Relaxed structures: Fe3Zn

In Fe3Zn, a fraction x of the Zn atoms was replaced by Al. Every composition used one cell of 12 atoms with 3 of these sites, and the atoms and the lattice relaxed.

Fe3Zn (R-3m), spin-polarized, relaxed in r2SCAN:
{"group": "R-3m", "cell": {"a": 5.15, "c": 6.309}, "sites": [["Fe", "9e", 0, 0.5, 0], ["Zn", "3a", 0, 0, 0]]}

Fe3Zn (started in R-3m), spin-polarized, relaxed in PBEsol:
{"group": "Pm-3m", "cell": {"a": 3.58}, "sites": [["Fe", "3c", 0, 0.5, 0.5], ["Zn", "1a", 0, 0, 0]]}

Fe3Zn (R-3m), spin-polarized, relaxed in r2SCAN+rVV10:
{"group": "R-3m", "cell": {"a": 5.131, "c": 6.286}, "sites": [["Fe", "9e", 0, 0.5, 0], ["Zn", "3a", 0, 0, 0]]}

Fe9AlZn2 (P-3m1), spin-polarized, relaxed in PBEsol:
{"group": "P-3m1", "cell": {"a": 5.073, "c": 6.21}, "sites": [["Al", "1a", 0, 0, 0], ["Fe", "3e", 0, 0.5, 0], ["Fe", "6i", 0.1668, 0.3337, 0.3338], ["Zn", "2d", "1/3", "2/3", 0.667]]}

Fe9AlZn2 (P-3m1), spin-polarized, relaxed in r2SCAN+rVV10:
{"group": "P-3m1", "cell": {"a": 5.134, "c": 6.286}, "sites": [["Al", "1a", 0, 0, 0], ["Fe", "3e", 0, 0.5, 0], ["Fe", "6i", 0.1668, 0.3335, 0.3334], ["Zn", "2d", "1/3", "2/3", 0.6665]]}

Fe9AlZn2 (P-3m1), spin-polarized, relaxed in HSE06:
{"group": "P-3m1", "cell": {"a": 5.34, "c": 6.328}, "sites": [["Al", "1a", 0, 0, 0], ["Fe", "3e", 0, 0.5, 0], ["Fe", "6i", 0.1665, 0.333, 0.333], ["Zn", "2d", "1/3", "2/3", 0.6659]]}

Fe9Al2Zn (P-3m1), spin-polarized, relaxed in r2SCAN:
{"group": "P-3m1", "cell": {"a": 5.152, "c": 6.307}, "sites": [["Al", "2d", "1/3", "2/3", 0.6658], ["Fe", "3e", 0, 0.5, 0], ["Fe", "6i", 0.1665, 0.3329, 0.3328], ["Zn", "1a", 0, 0, 0]]}

Fe9Al2Zn (P-3m1), spin-polarized, relaxed in r2SCAN+rVV10:
{"group": "P-3m1", "cell": {"a": 5.136, "c": 6.286}, "sites": [["Al", "2d", "1/3", "2/3", 0.6658], ["Fe", "3e", 0, 0.5, 0], ["Fe", "6i", 0.1665, 0.3329, 0.3328], ["Zn", "1a", 0, 0, 0]]}
